Relaxed structures: Ga2NP

In Ga2NP, one Ga atom in 18 (next to 1 N) was replaced by Mg, Al or Ge. All runs used one cell of 36 atoms, in which the atoms and the lattice relaxed.

Mg substituting for Ga (next to 1 N) in Ga2NP (P3m1), 1 in 18, relaxed in PBEsol (VASP):
{"group": "R3m", "cell": {"a": 10.435, "c": 17.738}, "sites": [["Ga", "3a", 0, 0, 0.4589], ["Ga", "3a", 0, 0, 0.7887], ["Ga", "9b", 0.221, 0.1105, 0.2703], ["Ga", "9b", 0.2215, 0.443, 0.266], ["Ga", "9b", 0.222, 0.444, 0.5976], ["Ga", "18c", 0.0058, 0.3362, 0.7909], ["Mg", "3a", 0, 0, 0.1363], ["N", "3a", 0, 0, 0.2478], ["N", "3a", 0, 0, 0.5693], ["N", "3a", 0, 0, 0.8989], ["N", "18c", 0.0023, 0.3349, 0.9013], ["P", "9b", 0.2191, 0.1095, 0.0621], ["P", "9b", 0.2211, 0.4422, 0.4], ["P", "9b", 0.2216, 0.4431, 0.0696]]}

Al substituting for Ga (next to 1 N) in Ga2NP (P3m1), 1 in 18, relaxed in PBEsol (VASP):
{"group": "R3m", "cell": {"a": 10.506, "c": 17.517}, "sites": [["Al", "3a", 0, 0, 0.4617], ["Ga", "3a", 0, 0, 0.1238], ["Ga", "3a", 0, 0, 0.7908], ["Ga", "9b", 0.2217, 0.4434, 0.267], ["Ga", "9b", 0.222, 0.111, 0.2665], ["Ga", "9b", 0.2222, 0.4444, 0.5999], ["Ga", "18c", 0.0009, 0.3336, 0.124], ["N", "3a", 0, 0, 0.2353], ["N", "3a", 0, 0, 0.5689], ["N", "3a", 0, 0, 0.9024], ["N", "18c", 0, 0.3332, 0.2357], ["P", "9b", 0.2196, 0.1098, 0.4008], ["P", "9b", 0.2221, 0.4441, 0.7342], ["P", "9b", 0.2222, 0.4444, 0.4012]]}

Ge substituting for Ga (next to 1 N) in Ga2NP (P3m1), 1 in 18, relaxed in PBEsol (VASP):
{"group": "R3m", "cell": {"a": 10.554, "c": 17.484}, "sites": [["Ga", "3a", 0, 0, 0.4574], ["Ga", "3a", 0, 0, 0.7917], ["Ga", "9b", 0.2203, 0.4405, 0.9321], ["Ga", "9b", 0.2211, 0.1106, 0.6001], ["Ga", "9b", 0.2218, 0.1109, 0.9324], ["Ga", "18c", 0.0008, 0.3309, 0.4581], ["Ge", "3a", 0, 0, 0.1216], ["N", "3a", 0, 0, 0.2313], ["N", "3a", 0, 0, 0.5692], ["N", "3a", 0, 0, 0.9037], ["N", "18c", 0.0001, 0.3346, 0.2364], ["P", "9b", 0.2212, 0.1106, 0.7349], ["P", "9b", 0.2213, 0.4425, 0.7359], ["P", "9b", 0.2214, 0.1107, 0.4005]]}
